Relaxed structures: Sr2IrRuFe2Si4

In Sr2IrRuFe2Si4, every Ir atom was replaced by Co, Cu, Rh or Os. Each began in the structure of Sr2IrRuFe2Si4, and the atoms and the lattice relaxed within its symmetry.

Sr2IrRuFe2Si4 (C222), spin-polarized, relaxed in r2SCAN:
{"group": "C222", "cell": {"a": 5.758, "b": 10.648, "c": 5.76}, "sites": [["Fe", "2a", 0, 0, 0], ["Fe", "2c", 0, 0.5, 0.5], ["Ir", "2b", 0, 0.5, 0], ["Ru", "2d", 0, 0, 0.5], ["Si", "8l", 0.2477, 0.1111, 0.2517], ["Sr", "4k", 0.25, 0.25, 0.7508]]}

Sr2IrRuFe2Si4 (C222), spin-polarized, relaxed in r2SCAN+rVV10:
{"group": "C222", "cell": {"a": 5.744, "b": 10.546, "c": 5.745}, "sites": [["Fe", "2a", 0, 0, 0], ["Fe", "2c", 0, 0.5, 0.5], ["Ir", "2b", 0, 0.5, 0], ["Ru", "2d", 0, 0, 0.5], ["Si", "8l", 0.2477, 0.113, 0.2517], ["Sr", "4k", 0.25, 0.25, 0.7509]]}

Sr2IrRuFe2Si4 (C222), spin-polarized, relaxed in HSE06:
{"group": "C222", "cell": {"a": 5.794, "b": 10.591, "c": 5.789}, "sites": [["Fe", "2a", 0, 0, 0], ["Fe", "2c", 0, 0.5, 0.5], ["Ir", "2b", 0, 0.5, 0], ["Ru", "2d", 0, 0, 0.5], ["Si", "8l", 0.2476, 0.1144, 0.2521], ["Sr", "4k", 0.25, 0.25, 0.7513]]}

Sr2CoRuFe2Si4 (C222), relaxed in PBEsol (doubtful: two programs disagree under PBEsol):
{"group": "C222", "cell": {"a": 5.706, "b": 10.166, "c": 5.704}, "sites": [["Co", "2b", 0, 0.5, 0], ["Fe", "2a", 0, 0, 0], ["Fe", "2c", 0, 0.5, 0.5], ["Ru", "2d", 0, 0, 0.5], ["Si", "8l", 0.2449, 0.3954, 0.2445], ["Sr", "4k", 0.25, 0.25, 0.7496]]}

Sr2CoRuFe2Si4 (C222), relaxed in r2SCAN+rVV10:
{"group": "C222", "cell": {"a": 5.727, "b": 10.339, "c": 5.724}, "sites": [["Co", "2b", 0, 0.5, 0], ["Fe", "2a", 0, 0, 0], ["Fe", "2c", 0, 0.5, 0.5], ["Ru", "2d", 0, 0, 0.5], ["Si", "8l", 0.2449, 0.3997, 0.2446], ["Sr", "4k", 0.25, 0.25, 0.7497]]}

Sr2CoRuFe2Si4 (C222), relaxed in HSE06:
{"group": "C222", "cell": {"a": 5.778, "b": 10.362, "c": 5.774}, "sites": [["Co", "2b", 0, 0.5, 0], ["Fe", "2a", 0, 0, 0], ["Fe", "2c", 0, 0.5, 0.5], ["Ru", "2d", 0, 0, 0.5], ["Si", "8l", 0.2449, 0.4102, 0.2449], ["Sr", "4k", 0.25, 0.25, 0.7495]]}

Sr2CuRuFe2Si4 (C222), spin-polarized, relaxed in PBEsol (doubtful):
{"group": "C222", "cell": {"a": 5.708, "b": 10.248, "c": 5.734}, "sites": [["Cu", "2b", 0, 0.5, 0], ["Fe", "2a", 0, 0, 0], ["Fe", "2c", 0, 0.5, 0.5], ["Ru", "2d", 0, 0, 0.5], ["Si", "8l", 0.2468, 0.113, 0.2513], ["Sr", "4k", 0.25, 0.25, 0.7531]]}

Sr2CuRuFe2Si4 (C222), spin-polarized, relaxed in r2SCAN+rVV10:
{"group": "C222", "cell": {"a": 5.795, "b": 10.343, "c": 5.789}, "sites": [["Cu", "2b", 0, 0.5, 0], ["Fe", "2a", 0, 0, 0], ["Fe", "2c", 0, 0.5, 0.5], ["Ru", "2d", 0, 0, 0.5], ["Si", "8l", 0.2469, 0.1196, 0.2545], ["Sr", "4k", 0.25, 0.25, 0.7561]]}

Sr2CuRuFe2Si4 (C222), spin-polarized, relaxed in HSE06 (doubtful):
{"group": "C222", "cell": {"a": 5.846, "b": 10.488, "c": 5.845}, "sites": [["Cu", "2b", 0, 0.5, 0], ["Fe", "2a", 0, 0, 0], ["Fe", "2c", 0, 0.5, 0.5], ["Ru", "2d", 0, 0, 0.5], ["Si", "8l", 0.2412, 0.1269, 0.2621], ["Sr", "4k", 0.25, 0.25, 0.7592]]}

Sr2RuRhFe2Si4 (C222), relaxed in PBEsol:
{"group": "C222", "cell": {"a": 5.777, "b": 10.145, "c": 5.775}, "sites": [["Fe", "2a", 0, 0, 0], ["Fe", "2c", 0, 0.5, 0.5], ["Rh", "2b", 0, 0.5, 0], ["Ru", "2d", 0, 0, 0.5], ["Si", "8l", 0.2482, 0.108, 0.2515], ["Sr", "4k", 0.25, 0.25, 0.7507]]}

Sr2RuRhFe2Si4 (C222), relaxed in r2SCAN+rVV10:
{"group": "C222", "cell": {"a": 5.801, "b": 10.276, "c": 5.799}, "sites": [["Fe", "2a", 0, 0, 0], ["Fe", "2c", 0, 0.5, 0.5], ["Rh", "2b", 0, 0.5, 0], ["Ru", "2d", 0, 0, 0.5], ["Si", "8l", 0.2482, 0.1045, 0.2516], ["Sr", "4k", 0.25, 0.25, 0.7508]]}

Sr2RuRhFe2Si4 (C222), relaxed in HSE06:
{"group": "C222", "cell": {"a": 5.852, "b": 10.278, "c": 5.848}, "sites": [["Fe", "2a", 0, 0, 0], ["Fe", "2c", 0, 0.5, 0.5], ["Rh", "2b", 0, 0.5, 0], ["Ru", "2d", 0, 0, 0.5], ["Si", "8l", 0.2479, 0.0952, 0.252], ["Sr", "4k", 0.25, 0.25, 0.75]]}

Sr2OsRuFe2Si4 (C222), spin-polarized, not the ground state, relaxed in PBEsol (doubtful: two programs disagree under PBEsol):
{"group": "C222", "cell": {"a": 5.751, "b": 10.289, "c": 5.752}, "sites": [["Fe", "2a", 0, 0, 0], ["Fe", "2c", 0, 0.5, 0.5], ["Os", "2b", 0, 0.5, 0], ["Ru", "2d", 0, 0, 0.5], ["Si", "8l", 0.2492, 0.1115, 0.2512], ["Sr", "4k", 0.25, 0.25, 0.7497]]}

Sr2OsRuFe2Si4 (C222), spin-polarized, not the ground state, relaxed in r2SCAN+rVV10:
{"group": "C222", "cell": {"a": 5.688, "b": 10.776, "c": 5.684}, "sites": [["Fe", "2a", 0, 0, 0], ["Fe", "2c", 0, 0.5, 0.5], ["Os", "2b", 0, 0.5, 0], ["Ru", "2d", 0, 0, 0.5], ["Si", "8l", 0.2497, 0.1187, 0.25], ["Sr", "4k", 0.25, 0.25, 0.7493]]}

Sr2OsRuFe2Si4 (C222), spin-polarized, not the ground state, relaxed in HSE06:
{"group": "C222", "cell": {"a": 5.667, "b": 10.92, "c": 5.669}, "sites": [["Fe", "2a", 0, 0, 0], ["Fe", "2c", 0, 0.5, 0.5], ["Os", "2b", 0, 0.5, 0], ["Ru", "2d", 0, 0, 0.5], ["Si", "8l", 0.2494, 0.3762, 0.2497], ["Sr", "4k", 0.25, 0.25, 0.7491]]}
